Relaxed structures: LuCu2Si

Biaxial strain was applied to LuCu2Si in the (100) plane. Positive strain is tensile. Indices refer to the conventional cell of the ordered crystal (Cmcm). The atoms and the rest of the lattice relaxed, so that the only stress is the imposed one.

LuCu2Si (Cmcm), -1% biaxial strain in the (100) plane, relaxed in r2SCAN (VASP):
{"group": "Cmcm", "cell": {"a": 3.968, "b": 9.691, "c": 6.366}, "sites": [["Cu", "8f", 0, 0.3666, 0.557], ["Lu", "4c", 0, 0.0771, 0.75], ["Si", "4c", 0, 0.2104, 0.25]]}

LuCu2Si (Cmcm), -1% biaxial strain in the (100) plane, relaxed in PBEsol (GPAW):
{"group": "Cmcm", "cell": {"a": 3.962, "b": 9.611, "c": 6.327}, "sites": [["Cu", "8f", 0, 0.3682, 0.5561], ["Lu", "4c", 0, 0.0775, 0.75], ["Si", "4c", 0, 0.2103, 0.25]]}

LuCu2Si (Cmcm), +1% biaxial strain in the (100) plane, relaxed in r2SCAN (VASP):
{"group": "Cmcm", "cell": {"a": 3.899, "b": 9.887, "c": 6.494}, "sites": [["Cu", "8f", 0, 0.3638, 0.5578], ["Lu", "4c", 0, 0.0726, 0.75], ["Si", "4c", 0, 0.2136, 0.25]]}

LuCu2Si (Cmcm), +1% biaxial strain in the (100) plane, relaxed in PBEsol (GPAW):
{"group": "Cmcm", "cell": {"a": 3.89, "b": 9.806, "c": 6.455}, "sites": [["Cu", "8f", 0, 0.3661, 0.5569], ["Lu", "4c", 0, 0.0731, 0.75], ["Si", "4c", 0, 0.2135, 0.25]]}

LuCu2Si (Cmcm), +2% biaxial strain in the (100) plane, relaxed in r2SCAN (VASP):
{"group": "Cmcm", "cell": {"a": 3.869, "b": 9.984, "c": 6.558}, "sites": [["Cu", "8f", 0, 0.3615, 0.558], ["Lu", "4c", 0, 0.0702, 0.75], ["Si", "4c", 0, 0.2154, 0.25]]}

LuCu2Si (Cmcm), +2% biaxial strain in the (100) plane, relaxed in PBEsol (GPAW):
{"group": "Cmcm", "cell": {"a": 3.86, "b": 9.903, "c": 6.519}, "sites": [["Cu", "8f", 0, 0.3648, 0.5572], ["Lu", "4c", 0, 0.071, 0.75], ["Si", "4c", 0, 0.215, 0.25]]}

LuCu2Si (Cmcm), +2% biaxial strain in the (100) plane, other dimensions held, relaxed in r2SCAN (VASP):
{"group": "Cmcm", "cell": {"a": 3.931, "b": 9.984, "c": 6.558}, "sites": [["Cu", "8f", 0, 0.3627, 0.5583], ["Lu", "4c", 0, 0.0723, 0.75], ["Si", "4c", 0, 0.2139, 0.25]]}

LuCu2Si (Cmcm), +2% biaxial strain in the (100) plane, other dimensions held, relaxed in PBEsol (GPAW):
{"group": "Cmcm", "cell": {"a": 3.924, "b": 9.903, "c": 6.519}, "sites": [["Cu", "8f", 0, 0.3654, 0.5573], ["Lu", "4c", 0, 0.0729, 0.75], ["Si", "4c", 0, 0.2137, 0.25]]}
